Relaxed structures: Hf2GaSb3

Hydrostatic pressure was applied to Hf2GaSb3. The atoms and the lattice relaxed at each pressure.

Hf2GaSb3 (P-4m2), relaxed in r2SCAN (our DFT code):
{"group": "P-4m2", "cell": {"a": 3.911, "c": 8.677}, "sites": [["Ga", "1a", 0, 0, 0], ["Hf", "2g", 0, 0.5, 0.2604], ["Sb", "1b", 0.5, 0.5, 0], ["Sb", "2g", 0, 0.5, 0.6163]]}

Hf2GaSb3 (P-4m2), relaxed in vdW-DF3-opt2 (Quantum ESPRESSO):
{"group": "P-4m2", "cell": {"a": 3.921, "c": 8.622}, "sites": [["Ga", "1a", 0, 0, 0], ["Hf", "2g", 0, 0.5, 0.2606], ["Sb", "1b", 0.5, 0.5, 0], ["Sb", "2g", 0, 0.5, 0.618]]}

Hf2GaSb3 (P-4m2), relaxed in WC (GPAW):
{"group": "P-4m2", "cell": {"a": 3.888, "c": 8.587}, "sites": [["Ga", "1a", 0, 0, 0], ["Hf", "2g", 0, 0.5, 0.2605], ["Sb", "1b", 0.5, 0.5, 0], ["Sb", "2g", 0, 0.5, 0.616]]}

Hf2GaSb3 (P-4m2), relaxed in TPSS (VASP):
{"group": "P-4m2", "cell": {"a": 3.907, "c": 8.638}, "sites": [["Ga", "1a", 0, 0, 0], ["Hf", "2g", 0, 0.5, 0.2596], ["Sb", "1b", 0.5, 0.5, 0], ["Sb", "2g", 0, 0.5, 0.6161]]}

Hf2GaSb3 (P-4m2), relaxed in HISS (our DFT code):
{"group": "P-4m2", "cell": {"a": 3.884, "c": 8.667}, "sites": [["Ga", "1a", 0, 0, 0], ["Hf", "2g", 0, 0.5, 0.2607], ["Sb", "1b", 0.5, 0.5, 0], ["Sb", "2g", 0, 0.5, 0.6135]]}

Hf2GaSb3 (P-4m2), relaxed in LDA (SIESTA):
{"group": "P-4m2", "cell": {"a": 3.864, "c": 8.511}, "sites": [["Ga", "1a", 0, 0, 0], ["Hf", "2g", 0, 0.5, 0.2604], ["Sb", "1b", 0.5, 0.5, 0], ["Sb", "2g", 0, 0.5, 0.6177]]}

Hf2GaSb3 (P-4m2), at 1.5 GPa, relaxed in r2SCAN (our DFT code):
{"group": "P-4m2", "cell": {"a": 3.892, "c": 8.64}, "sites": [["Ga", "1a", 0, 0, 0], ["Hf", "2g", 0, 0.5, 0.2602], ["Sb", "1b", 0.5, 0.5, 0], ["Sb", "2g", 0, 0.5, 0.6156]]}

Hf2GaSb3 (P-4m2), at 1.5 GPa, relaxed in PBEsol (our DFT code):
{"group": "P-4m2", "cell": {"a": 3.86, "c": 8.55}, "sites": [["Ga", "1a", 0, 0, 0], ["Hf", "2g", 0, 0.5, 0.2597], ["Sb", "1b", 0.5, 0.5, 0], ["Sb", "2g", 0, 0.5, 0.6148]]}

Hf2GaSb3 (P-4m2), at 1.5 GPa, relaxed in vdW-DF3-opt2 (Quantum ESPRESSO):
{"group": "P-4m2", "cell": {"a": 3.9, "c": 8.583}, "sites": [["Ga", "1a", 0, 0, 0], ["Hf", "2g", 0, 0.5, 0.2606], ["Sb", "1b", 0.5, 0.5, 0], ["Sb", "2g", 0, 0.5, 0.6175]]}

Hf2GaSb3 (P-4m2), at 1.5 GPa, relaxed in WC (GPAW):
{"group": "P-4m2", "cell": {"a": 3.869, "c": 8.552}, "sites": [["Ga", "1a", 0, 0, 0], ["Hf", "2g", 0, 0.5, 0.2604], ["Sb", "1b", 0.5, 0.5, 0], ["Sb", "2g", 0, 0.5, 0.6156]]}

Hf2GaSb3 (P-4m2), at 1.5 GPa, relaxed in TPSS (VASP):
{"group": "P-4m2", "cell": {"a": 3.887, "c": 8.601}, "sites": [["Ga", "1a", 0, 0, 0], ["Hf", "2g", 0, 0.5, 0.2595], ["Sb", "1b", 0.5, 0.5, 0], ["Sb", "2g", 0, 0.5, 0.6156]]}

Hf2GaSb3 (P-4m2), at 1.5 GPa, relaxed in HSE06 (our DFT code):
{"group": "P-4m2", "cell": {"a": 3.881, "c": 8.636}, "sites": [["Ga", "1a", 0, 0, 0], ["Hf", "2g", 0, 0.5, 0.2606], ["Sb", "1b", 0.5, 0.5, 0], ["Sb", "2g", 0, 0.5, 0.6136]]}

Hf2GaSb3 (P-4m2), at 1.5 GPa, relaxed in HISS (our DFT code):
{"group": "P-4m2", "cell": {"a": 3.866, "c": 8.63}, "sites": [["Ga", "1a", 0, 0, 0], ["Hf", "2g", 0, 0.5, 0.2606], ["Sb", "1b", 0.5, 0.5, 0], ["Sb", "2g", 0, 0.5, 0.6133]]}

Hf2GaSb3 (P-4m2), at 3 GPa, relaxed in r2SCAN (our DFT code):
{"group": "P-4m2", "cell": {"a": 3.873, "c": 8.605}, "sites": [["Ga", "1a", 0, 0, 0], ["Hf", "2g", 0, 0.5, 0.2601], ["Sb", "1b", 0.5, 0.5, 0], ["Sb", "2g", 0, 0.5, 0.6152]]}

Hf2GaSb3 (P-4m2), at 3 GPa, relaxed in PBEsol (our DFT code):
{"group": "P-4m2", "cell": {"a": 3.842, "c": 8.515}, "sites": [["Ga", "1a", 0, 0, 0], ["Hf", "2g", 0, 0.5, 0.2596], ["Sb", "1b", 0.5, 0.5, 0], ["Sb", "2g", 0, 0.5, 0.6144]]}

Hf2GaSb3 (P-4m2), at 3 GPa, relaxed in vdW-DF3-opt2 (Quantum ESPRESSO):
{"group": "P-4m2", "cell": {"a": 3.88, "c": 8.548}, "sites": [["Ga", "1a", 0, 0, 0], ["Hf", "2g", 0, 0.5, 0.2604], ["Sb", "1b", 0.5, 0.5, 0], ["Sb", "2g", 0, 0.5, 0.6171]]}

Hf2GaSb3 (P-4m2), at 3 GPa, relaxed in WC (GPAW):
{"group": "P-4m2", "cell": {"a": 3.851, "c": 8.519}, "sites": [["Ga", "1a", 0, 0, 0], ["Hf", "2g", 0, 0.5, 0.2603], ["Sb", "1b", 0.5, 0.5, 0], ["Sb", "2g", 0, 0.5, 0.6152]]}

Hf2GaSb3 (P-4m2), at 3 GPa, relaxed in TPSS (VASP):
{"group": "P-4m2", "cell": {"a": 3.868, "c": 8.566}, "sites": [["Ga", "1a", 0, 0, 0], ["Hf", "2g", 0, 0.5, 0.2594], ["Sb", "1b", 0.5, 0.5, 0], ["Sb", "2g", 0, 0.5, 0.6151]]}

Hf2GaSb3 (P-4m2), at 3 GPa, relaxed in HSE06 (our DFT code):
{"group": "P-4m2", "cell": {"a": 3.864, "c": 8.599}, "sites": [["Ga", "1a", 0, 0, 0], ["Hf", "2g", 0, 0.5, 0.2605], ["Sb", "1b", 0.5, 0.5, 0], ["Sb", "2g", 0, 0.5, 0.6135]]}

Hf2GaSb3 (P-4m2), at 3 GPa, relaxed in HISS (our DFT code):
{"group": "P-4m2", "cell": {"a": 3.849, "c": 8.595}, "sites": [["Ga", "1a", 0, 0, 0], ["Hf", "2g", 0, 0.5, 0.2605], ["Sb", "1b", 0.5, 0.5, 0], ["Sb", "2g", 0, 0.5, 0.6131]]}

Hf2GaSb3 (P-4m2), at 4.5 GPa, relaxed in r2SCAN (our DFT code):
{"group": "P-4m2", "cell": {"a": 3.855, "c": 8.572}, "sites": [["Ga", "1a", 0, 0, 0], ["Hf", "2g", 0, 0.5, 0.2599], ["Sb", "1b", 0.5, 0.5, 0], ["Sb", "2g", 0, 0.5, 0.6147]]}

Hf2GaSb3 (P-4m2), at 4.5 GPa, relaxed in PBEsol (our DFT code):
{"group": "P-4m2", "cell": {"a": 3.825, "c": 8.485}, "sites": [["Ga", "1a", 0, 0, 0], ["Hf", "2g", 0, 0.5, 0.2595], ["Sb", "1b", 0.5, 0.5, 0], ["Sb", "2g", 0, 0.5, 0.614]]}

Hf2GaSb3 (P-4m2), at 4.5 GPa, relaxed in vdW-DF3-opt2 (Quantum ESPRESSO):
{"group": "P-4m2", "cell": {"a": 3.862, "c": 8.515}, "sites": [["Ga", "1a", 0, 0, 0], ["Hf", "2g", 0, 0.5, 0.2603], ["Sb", "1b", 0.5, 0.5, 0], ["Sb", "2g", 0, 0.5, 0.6166]]}

Hf2GaSb3 (P-4m2), at 4.5 GPa, relaxed in WC (GPAW):
{"group": "P-4m2", "cell": {"a": 3.834, "c": 8.489}, "sites": [["Ga", "1a", 0, 0, 0], ["Hf", "2g", 0, 0.5, 0.2601], ["Sb", "1b", 0.5, 0.5, 0], ["Sb", "2g", 0, 0.5, 0.6147]]}

Hf2GaSb3 (P-4m2), at 4.5 GPa, relaxed in TPSS (VASP):
{"group": "P-4m2", "cell": {"a": 3.849, "c": 8.534}, "sites": [["Ga", "1a", 0, 0, 0], ["Hf", "2g", 0, 0.5, 0.2593], ["Sb", "1b", 0.5, 0.5, 0], ["Sb", "2g", 0, 0.5, 0.6145]]}

Hf2GaSb3 (P-4m2), at 4.5 GPa, relaxed in HSE06 (our DFT code):
{"group": "P-4m2", "cell": {"a": 3.847, "c": 8.564}, "sites": [["Ga", "1a", 0, 0, 0], ["Hf", "2g", 0, 0.5, 0.2604], ["Sb", "1b", 0.5, 0.5, 0], ["Sb", "2g", 0, 0.5, 0.6134]]}

Hf2GaSb3 (P-4m2), at 4.5 GPa, relaxed in HISS (our DFT code):
{"group": "P-4m2", "cell": {"a": 3.833, "c": 8.562}, "sites": [["Ga", "1a", 0, 0, 0], ["Hf", "2g", 0, 0.5, 0.2604], ["Sb", "1b", 0.5, 0.5, 0], ["Sb", "2g", 0, 0.5, 0.613]]}

Hf2GaSb3 (P-4m2), at 6 GPa, relaxed in r2SCAN (our DFT code):
{"group": "P-4m2", "cell": {"a": 3.839, "c": 8.541}, "sites": [["Ga", "1a", 0, 0, 0], ["Hf", "2g", 0, 0.5, 0.2598], ["Sb", "1b", 0.5, 0.5, 0], ["Sb", "2g", 0, 0.5, 0.6142]]}

Hf2GaSb3 (P-4m2), at 6 GPa, relaxed in PBEsol (our DFT code):
{"group": "P-4m2", "cell": {"a": 3.809, "c": 8.455}, "sites": [["Ga", "1a", 0, 0, 0], ["Hf", "2g", 0, 0.5, 0.2594], ["Sb", "1b", 0.5, 0.5, 0], ["Sb", "2g", 0, 0.5, 0.6136]]}

Hf2GaSb3 (P-4m2), at 6 GPa, relaxed in vdW-DF3-opt2 (Quantum ESPRESSO):
{"group": "P-4m2", "cell": {"a": 3.845, "c": 8.485}, "sites": [["Ga", "1a", 0, 0, 0], ["Hf", "2g", 0, 0.5, 0.2602], ["Sb", "1b", 0.5, 0.5, 0], ["Sb", "2g", 0, 0.5, 0.6161]]}

Hf2GaSb3 (P-4m2), at 6 GPa, relaxed in WC (GPAW):
{"group": "P-4m2", "cell": {"a": 3.818, "c": 8.459}, "sites": [["Ga", "1a", 0, 0, 0], ["Hf", "2g", 0, 0.5, 0.26], ["Sb", "1b", 0.5, 0.5, 0], ["Sb", "2g", 0, 0.5, 0.6143]]}

Hf2GaSb3 (P-4m2), at 6 GPa, relaxed in TPSS (VASP):
{"group": "P-4m2", "cell": {"a": 3.832, "c": 8.504}, "sites": [["Ga", "1a", 0, 0, 0], ["Hf", "2g", 0, 0.5, 0.2592], ["Sb", "1b", 0.5, 0.5, 0], ["Sb", "2g", 0, 0.5, 0.6141]]}

Hf2GaSb3 (P-4m2), at 6 GPa, relaxed in HSE06 (our DFT code):
{"group": "P-4m2", "cell": {"a": 3.831, "c": 8.531}, "sites": [["Ga", "1a", 0, 0, 0], ["Hf", "2g", 0, 0.5, 0.2603], ["Sb", "1b", 0.5, 0.5, 0], ["Sb", "2g", 0, 0.5, 0.6133]]}

Hf2GaSb3 (P-4m2), at 6 GPa, relaxed in HISS (our DFT code):
{"group": "P-4m2", "cell": {"a": 3.817, "c": 8.531}, "sites": [["Ga", "1a", 0, 0, 0], ["Hf", "2g", 0, 0.5, 0.2602], ["Sb", "1b", 0.5, 0.5, 0], ["Sb", "2g", 0, 0.5, 0.6129]]}

Hf2GaSb3 (P-4m2), at 6 GPa, relaxed in LDA (SIESTA):
{"group": "P-4m2", "cell": {"a": 3.799, "c": 8.387}, "sites": [["Ga", "1a", 0, 0, 0], ["Hf", "2g", 0, 0.5, 0.26], ["Sb", "1b", 0.5, 0.5, 0], ["Sb", "2g", 0, 0.5, 0.6162]]}
